Relaxed structures: TiNbN2

Films of TiNbN2 with (001) faces were cut to different thicknesses. Each has the bulk's composition, and bare surfaces. The in-plane lattice was held at the bulk's, and all atoms relaxed.

The (001) surface of TiNbN2 (I41/amd), 4.3 Å film, relaxed in PBEsol (Quantum ESPRESSO):
8
Lattice="4.3013 0 0 0 4.3013 0 0 0 15.2322" pbc="T T F"
N 2.151 2.151 6.445
N 0 0 6.478
Ti 2.151 0 6.667
Nb 0 2.151 6.659
Ti 0 0 8.565
Nb 2.151 2.151 8.573
N 2.151 0 8.755
N 0 2.151 8.787
